Relaxed structures: Pt4Cu2Al9

One point defect at a time was put into Pt4Cu2Al9: Al vacancy (next to 6 Al and 5 Pt); Al-on-Cu antisite; Cu-on-Pt antisite (next to 8 Al, 1 Cu and 2 Pt). The perfect cell has 30 atoms. Its lattice was held, and the atoms relaxed.

A neutral Al vacancy (next to 6 Al and 5 Pt) in Pt4Cu2Al9 (P-1), 30-atom cell, relaxed in r2SCAN:
29
Lattice="6.298 -2.1018 0.0398 0 -8.4072 0 0.0026 4.2036 -8.8147" pbc="T T T"
Al 4.036 2.247 -8.757
Al 4.033 -2.241 -8.749
Pt 6.289 -6.301 -7.305
Pt 6.249 -2.107 -7.289
Pt 2.068 -2.02 -7.209
Pt 2.075 2.023 -7.212
Al 2.21 -4.202 -6.035
Al 4.256 -6.329 -5.923
Al 4.231 -2.077 -5.903
Al 6.153 -4.219 -5.787
Al 2.074 0.003 -5.789
Al 6.159 0.013 -5.797
Cu 2.193 -6.281 -4.424
Cu 4.097 -4.211 -4.366
Cu 2.175 -2.119 -4.416
Cu 4.103 0.005 -4.344
Al 0.159 -6.322 -3.012
Al 0.131 -2.093 -3.002
Al 4.145 -6.292 -2.887
Al 2.053 -4.199 -2.874
Al 4.137 -2.116 -2.902
Al 2.102 -0.01 -2.654
Pt 4.321 -8.394 -1.564
Pt 0.026 -4.19 -1.479
Pt 4.209 -4.216 -1.498
Pt 6.237 -2.12 -1.5
Al 0.119 -6.35 -0.044
Al 2.209 -4.198 -0.016
Al 0.074 -2.063 -0.028

A neutral Al vacancy (next to 6 Al and 5 Pt) in Pt4Cu2Al9 (P-1), 30-atom cell, relaxed in PBEsol:
29
Lattice="6.2895 -2.0989 0.0389 0.0003 -8.3946 -0.0001 0.0037 4.1972 -8.7992" pbc="T T T"
Al 4.022 -2.246 -8.731
Al 4.024 2.254 -8.739
Pt 6.289 -6.292 -7.3
Pt 6.248 -2.104 -7.283
Pt 2.059 -2.013 -7.189
Pt 2.065 2.017 -7.195
Al 2.216 -4.195 -6.031
Al 4.254 -6.327 -5.912
Al 4.231 -2.067 -5.889
Al 6.136 -4.216 -5.779
Al 2.053 0.003 -5.753
Al 6.149 0.016 -5.783
Cu 2.193 -6.265 -4.422
Cu 4.089 -4.206 -4.357
Cu 2.17 -2.122 -4.415
Cu 4.097 0.006 -4.329
Al 0.162 -6.314 -3.017
Al 0.131 -2.09 -3.007
Al 4.147 -6.281 -2.893
Al 2.048 -4.193 -2.868
Al 4.13 -2.114 -2.908
Al 2.098 -0.01 -2.635
Pt 4.324 -8.382 -1.564
Pt 0.018 -4.185 -1.471
Pt 4.215 -4.209 -1.497
Pt 6.218 -2.118 -1.493
Al 0.141 -6.343 -0.055
Al 2.214 -4.191 -0.015
Al 0.08 -2.06 -0.031

A neutral Al-on-Cu antisite in Pt4Cu2Al9 (P-1), 30-atom cell, relaxed in r2SCAN:
30
Lattice="6.298 -2.1018 0.0398 0 -8.4072 0 0.0026 4.2036 -8.8147" pbc="T T T"
Al 0.011 2.102 -8.811
Al 4.119 -2.113 -8.742
Al 4.125 2.114 -8.738
Pt 6.297 -6.298 -7.276
Pt 2.093 -2.11 -7.282
Pt 6.277 -2.106 -7.285
Pt 2.103 2.109 -7.284
Al 4.258 -6.23 -5.917
Al 4.246 -2.167 -5.912
Al 2.07 -0.007 -5.867
Al 2.126 -4.202 -5.833
Al 6.202 -4.209 -5.758
Al 6.254 0.008 -5.777
Cu 2.188 -6.332 -4.431
Cu 4.174 -4.201 -4.362
Cu 2.143 -2.093 -4.429
Al 4.182 0.013 -4.294
Al 0.228 -6.294 -2.972
Al 0.102 -2.118 -3.02
Al 4.105 -6.222 -2.856
Al 2.049 -4.184 -2.907
Al 4.116 -2.18 -2.878
Al 1.972 -0.033 -2.892
Pt 4.2 -8.406 -1.597
Pt 0.019 -4.204 -1.502
Pt 4.212 -4.201 -1.459
Pt 6.289 -2.103 -1.451
Al 2.187 -8.404 -0.051
Al 6.283 -8.407 0.035
Al 2.177 -4.206 -0.031

A neutral Al-on-Cu antisite in Pt4Cu2Al9 (P-1), 30-atom cell, relaxed in PBEsol:
30
Lattice="6.2895 -2.0989 0.0389 0.0003 -8.3946 -0.0001 0.0037 4.1972 -8.7992" pbc="T T T"
Al 0.015 2.099 -8.797
Al 4.111 -2.11 -8.724
Al 4.117 2.111 -8.722
Pt 0.009 -4.19 -7.31
Pt 2.083 -2.107 -7.264
Pt 6.276 -2.103 -7.278
Pt 2.095 2.105 -7.268
Al 4.258 -6.216 -5.909
Al 4.243 -2.167 -5.899
Al 2.123 -4.197 -5.818
Al 2.066 -0.008 -5.85
Al 6.247 0.008 -5.765
Al 6.191 -4.202 -5.744
Cu 2.194 -6.322 -4.43
Cu 4.162 -4.197 -4.351
Cu 2.14 -2.094 -4.427
Al 4.184 0.015 -4.288
Al 0.24 -6.284 -2.967
Al 0.102 -2.116 -3.02
Al 4.091 -6.213 -2.85
Al 2.043 -4.173 -2.902
Al 4.108 -2.177 -2.88
Al 1.967 -0.039 -2.89
Pt 4.203 -8.394 -1.6
Pt 0.01 -4.197 -1.494
Pt 4.214 -4.193 -1.459
Pt 6.272 -2.1 -1.446
Al 2.189 -8.39 -0.055
Al 6.272 -8.394 0.034
Al 2.177 -4.201 -0.033

A neutral Cu-on-Pt antisite (next to 8 Al, 1 Cu and 2 Pt) in Pt4Cu2Al9 (P-1), 30-atom cell, relaxed in r2SCAN:
30
Lattice="6.298 -2.1018 0.0398 0 -8.4072 0 0.0026 4.2036 -8.8147" pbc="T T T"
Al 4.129 -2.085 -8.728
Al 4.134 2.087 -8.729
Pt 6.289 -6.302 -7.27
Pt 2.102 -2.108 -7.279
Pt 6.289 -2.103 -7.27
Pt 2.095 2.108 -7.287
Al 4.252 -6.298 -5.866
Al 4.254 -2.106 -5.861
Al 2.155 -0.001 -5.862
Al 2.138 -4.204 -5.841
Al 6.179 -4.201 -5.758
Al 6.173 -0.001 -5.765
Cu 2.137 -6.314 -4.425
Cu 2.136 -2.098 -4.417
Cu 4.15 -4.201 -4.342
Cu 4.148 0.002 -4.317
Al 0.096 -6.305 -3.024
Al 0.111 -2.105 -3.01
Al 4.165 -6.317 -2.94
Al 2.034 -4.211 -2.895
Al 4.176 -2.087 -2.936
Al 2.059 0.001 -2.89
Cu 4.247 -8.407 -1.511
Pt 6.265 -6.342 -1.463
Pt 4.199 -4.201 -1.507
Pt 6.284 -2.069 -1.462
Al 2.209 -8.41 -0.051
Al 0.031 -6.308 -0.013
Al 2.168 -4.201 -0.045
Al 6.296 -4.202 0.034

A neutral Cu-on-Pt antisite (next to 8 Al, 1 Cu and 2 Pt) in Pt4Cu2Al9 (P-1), 30-atom cell, relaxed in PBEsol:
30
Lattice="6.2895 -2.0989 0.0389 0.0003 -8.3946 -0.0001 0.0037 4.1972 -8.7992" pbc="T T T"
Al 4.121 -2.083 -8.712
Al 4.126 2.084 -8.713
Pt 6.291 -6.293 -7.263
Pt 2.092 -2.105 -7.26
Pt 6.29 -2.101 -7.264
Pt 2.085 2.105 -7.269
Al 4.251 -6.288 -5.857
Al 4.252 -2.104 -5.852
Al 2.136 -4.198 -5.825
Al 2.153 -0.001 -5.849
Al 6.16 -0.002 -5.754
Al 6.168 -4.195 -5.745
Cu 2.139 -6.306 -4.422
Cu 2.138 -2.095 -4.415
Cu 4.142 -4.194 -4.329
Cu 4.139 0.002 -4.306
Al 0.101 -6.296 -3.022
Al 0.116 -2.102 -3.008
Al 4.159 -6.309 -2.937
Al 2.029 -4.204 -2.891
Al 4.17 -2.082 -2.934
Al 2.054 0.001 -2.884
Cu 4.249 -8.394 -1.512
Pt 6.25 -6.332 -1.457
Pt 4.201 -4.194 -1.511
Pt 6.269 -2.067 -1.456
Al 2.212 -8.397 -0.055
Al 0.028 -6.298 -0.013
Al 2.169 -4.195 -0.048
Al 6.288 -4.196 0.032
